Relaxed structures: ScCu2AlO4

Films of ScCu2AlO4 with (010) faces were cut to different thicknesses. Each has the bulk's composition, and bare surfaces. Indices refer to the conventional cell of the ordered crystal (C2/m). On the hexagonal axes of the simpler crystal in which Al and Sc aren't told apart, (010) is of the type {11-20}. The in-plane lattice was held at the bulk's, and all atoms relaxed.

The (010) surface of ScCu2AlO4 (C2/m), 4.5 Å film, relaxed in PBEsol (Quantum ESPRESSO):
24
Lattice="5.2846 -0.001 0 -1.7221 11.2762 0 0 0 16.0254" pbc="T T F"
O 3.23 4.702 6.428
O 0.333 6.573 6.428
Sc 0 0 6.535
O 3.57 1.038 6.629
Cu 3.377 2.862 6.638
Cu 0.185 8.414 6.638
O -0.008 10.237 6.629
Al 1.781 5.638 6.726
Al 2.642 0 8.013
O 0.969 0.986 8.013
Cu 0.973 2.791 8.013
O 0.943 4.608 8.013
Sc -0.861 5.638 8.013
O 2.62 6.667 8.013
Cu 2.59 8.484 8.013
O 2.594 10.289 8.013
Al 1.781 5.638 9.3
O 3.57 1.038 9.396
Cu 3.377 2.862 9.387
Cu 0.185 8.414 9.387
O -0.008 10.237 9.396
Sc 0 0 9.491
O 3.23 4.702 9.598
O 0.333 6.573 9.598

The (010) surface of ScCu2AlO4 (C2/m), 6.1 Å film, relaxed in PBEsol (Quantum ESPRESSO):
32
Lattice="5.2846 -0.001 0 -1.7221 11.2762 0 0 0 17.5382" pbc="T T F"
O 3.182 4.723 6.442
O 0.38 6.552 6.442
O 3.568 1.068 6.548
O -0.006 10.207 6.548
Sc 0 0 6.583
Cu 3.353 2.886 6.617
Cu 0.21 8.389 6.617
Al 1.781 5.638 6.956
Al 2.642 0 7.772
Sc -0.861 5.638 7.82
O 0.998 0.993 7.967
O 2.564 10.282 7.967
Cu 0.958 2.807 8.172
O 0.941 4.639 8.197
O 2.622 6.636 8.197
Cu 2.605 8.468 8.172
O 3.483 0.998 9.341
O 0.079 10.277 9.341
Cu 3.466 2.83 9.366
Cu 0.097 8.445 9.366
O 3.425 4.644 9.571
O 0.137 6.632 9.571
Sc 0 0 9.718
Al 1.781 5.638 9.766
Al 2.642 0 10.582
Cu 1.071 2.751 10.921
Cu 2.492 8.524 10.921
O 0.855 4.569 10.99
Sc -0.861 5.638 10.956
O 2.707 6.706 10.99
O 1.241 0.914 11.096
O 2.321 10.361 11.096

The (010) surface of ScCu2AlO4 (C2/m), 7.6 Å film, relaxed in PBEsol (Quantum ESPRESSO):
40
Lattice="5.2846 -0.001 0 -1.7221 11.2762 0 0 0 19.0509" pbc="T T F"
O 3.199 4.716 6.403
O 0.363 6.559 6.403
Sc 0 0 6.537
O 3.58 1.07 6.681
Cu 3.36 2.885 6.659
Cu 0.202 8.39 6.659
O -0.017 10.205 6.681
Al 1.781 5.638 6.837
Sc -0.861 5.638 7.864
Al 2.642 0 7.961
O 0.986 0.993 7.957
O 2.576 10.282 7.957
Cu 0.979 2.804 8.131
O 0.964 4.631 8.115
O 2.599 6.644 8.115
Cu 2.584 8.472 8.131
Sc 0 0 9.525
O 3.41 0.96 9.525
Cu 3.452 2.81 9.525
O 3.44 4.655 9.525
Al 1.781 5.638 9.525
O 0.122 6.62 9.525
Cu 0.111 8.465 9.525
O 0.153 10.315 9.525
Cu 0.979 2.804 10.92
O 0.964 4.631 10.936
O 2.599 6.644 10.936
Cu 2.584 8.472 10.92
Al 2.642 0 11.09
O 0.986 0.993 11.094
O 2.576 10.282 11.094
Sc -0.861 5.638 11.187
Al 1.781 5.638 12.213
O 3.58 1.07 12.37
Cu 3.36 2.885 12.392
Cu 0.202 8.39 12.392
O -0.017 10.205 12.37
Sc 0 0 12.513
O 3.199 4.716 12.648
O 0.363 6.559 12.648
